Relaxed structures: CoGe

In CoGe, one Co atom in 16 was replaced by Fe, Zn or Ru. All runs used one cell of 32 atoms, in which the atoms and the lattice relaxed.

Fe substituting for Co in CoGe (P213), 1 in 16, spin-polarized, relaxed in PBE (GPAW):
{"group": "R3", "cell": {"a": 13.129, "c": 8.048}, "sites": [["Co", "9b", 0.0003, 0.5003, 0.1134], ["Co", "9b", 0.0073, 0.1287, 0.629], ["Co", "9b", 0.0076, 0.6288, 0.6291], ["Co", "9b", 0.0391, 0.2124, 0.9637], ["Co", "9b", 0.173, 0.46, 0.9586], ["Fe", "3a", 0, 0, 0.1173], ["Ge", "3a", 0, 0, 0.4125], ["Ge", "9b", 0.0009, 0.5013, 0.4095], ["Ge", "9b", 0.0536, 0.8565, 0.1972], ["Ge", "9b", 0.0541, 0.3579, 0.1962], ["Ge", "9b", 0.1375, 0.1131, 0.8635], ["Ge", "9b", 0.1431, 0.6967, 0.1964]]}

Zn substituting for Co in CoGe (P213), 1 in 16, spin-polarized, relaxed in PBE (GPAW):
{"group": "R3", "cell": {"a": 13.18, "c": 8.105}, "sites": [["Co", "9b", 0.0019, 0.498, 0.6152], ["Co", "9b", 0.0075, 0.1316, 0.1288], ["Co", "9b", 0.0104, 0.6307, 0.1309], ["Co", "9b", 0.0392, 0.2065, 0.4656], ["Co", "9b", 0.179, 0.4662, 0.4618], ["Ge", "3a", 0, 0, 0.9171], ["Ge", "9b", 0.0521, 0.3549, 0.697], ["Ge", "9b", 0.0574, 0.8517, 0.7036], ["Ge", "9b", 0.1428, 0.1189, 0.351], ["Ge", "9b", 0.143, 0.6949, 0.6953], ["Ge", "9b", 0.1674, 0.336, 0.2458], ["Zn", "3a", 0, 0, 0.5978]]}

Ru substituting for Co in CoGe (P213), 1 in 16, spin-polarized, relaxed in PBE (GPAW):
{"group": "R3", "cell": {"a": 13.182, "c": 8.06}, "sites": [["Co", "9b", 0.0067, 0.1289, 0.3797], ["Co", "9b", 0.0073, 0.6291, 0.3784], ["Co", "9b", 0.0384, 0.2145, 0.7102], ["Co", "9b", 0.1659, 0.8324, 0.1977], ["Co", "9b", 0.1714, 0.4593, 0.7122], ["Ge", "3a", 0, 0, 0.1673], ["Ge", "9b", 0.053, 0.3581, 0.9473], ["Ge", "9b", 0.0574, 0.8552, 0.9463], ["Ge", "9b", 0.1378, 0.1143, 0.6122], ["Ge", "9b", 0.1434, 0.6961, 0.9449], ["Ge", "9b", 0.1664, 0.832, 0.4937], ["Ru", "3a", 0, 0, 0.8647]]}
